Relaxed structures: MnO

In MnO, one O atom in 14 was replaced by N or Cl. All runs used one cell of 28 atoms, in which the atoms and the lattice relaxed.

MnO (R-3m), spin-polarized, relaxed in r2SCAN (VASP):
{"group": "R-3m", "cell": {"a": 3.152, "c": 7.499}, "sites": [["Mn", "3a", 0, 0, 0], ["O", "3b", 0, 0, 0.5]]}

N substituting for O in MnO (R-3m), 1 in 14, spin-polarized, relaxed in r2SCAN (VASP):
{"group": "R3", "cell": {"a": 8.308, "c": 14.933}, "sites": [["Mn", "3a", 0, 0, 0.4298], ["Mn", "3a", 0, 0, 0.9273], ["Mn", "9b", 0.0463, 0.8165, 0.0976], ["Mn", "9b", 0.0495, 0.81, 0.5958], ["Mn", "9b", 0.1433, 0.4272, 0.428], ["Mn", "9b", 0.1497, 0.4366, 0.9263], ["N", "3a", 0, 0, 0.1785], ["O", "3a", 0, 0, 0.6785], ["O", "9b", 0.0397, 0.8016, 0.3475], ["O", "9b", 0.0468, 0.8094, 0.8441], ["O", "9b", 0.1352, 0.4286, 0.6764], ["O", "9b", 0.1428, 0.4292, 0.1796]]}

N substituting for O in MnO (R-3m), 1 in 14, spin-polarized, relaxed in PBEsol (Quantum ESPRESSO):
{"group": "R-3", "cell": {"a": 8.279, "c": 14.49}, "sites": [["Mn", "6c", 0, 0, 0.2505], ["Mn", "18f", 0.0463, 0.2266, 0.9207], ["Mn", "18f", 0.0506, 0.2403, 0.4177], ["N", "3a", 0, 0, 0], ["O", "3b", 0, 0, 0.5], ["O", "18f", 0.0364, 0.2382, 0.1692], ["O", "18f", 0.0457, 0.2363, 0.665]]}

Cl substituting for O in MnO (R-3m), 1 in 14, spin-polarized, relaxed in r2SCAN (VASP):
{"group": "R-3", "cell": {"a": 8.465, "c": 15.245}, "sites": [["Cl", "3b", 0, 0, 0.5], ["Mn", "6c", 0, 0, 0.25], ["Mn", "18f", 0.0386, 0.8061, 0.9146], ["Mn", "18f", 0.0503, 0.7854, 0.4086], ["O", "3a", 0, 0, 0], ["O", "18f", 0.0471, 0.8085, 0.1681], ["O", "18f", 0.0571, 0.8186, 0.6649]]}

Cl substituting for O in MnO (R-3m), 1 in 14, spin-polarized, relaxed in PBEsol (Quantum ESPRESSO):
{"group": "R3", "cell": {"a": 8.408, "c": 14.753}, "sites": [["Cl", "3a", 0, 0, 0.1785], ["Mn", "3a", 0, 0, 0.432], ["Mn", "3a", 0, 0, 0.9252], ["Mn", "9b", 0.034, 0.8028, 0.593], ["Mn", "9b", 0.0513, 0.7837, 0.0847], ["Mn", "9b", 0.1172, 0.3991, 0.9391], ["Mn", "9b", 0.1361, 0.4354, 0.4308], ["O", "3a", 0, 0, 0.6786], ["O", "9b", 0.0496, 0.8087, 0.8474], ["O", "9b", 0.0603, 0.8226, 0.3445], ["O", "9b", 0.142, 0.4258, 0.1764], ["O", "9b", 0.156, 0.4289, 0.6793]]}
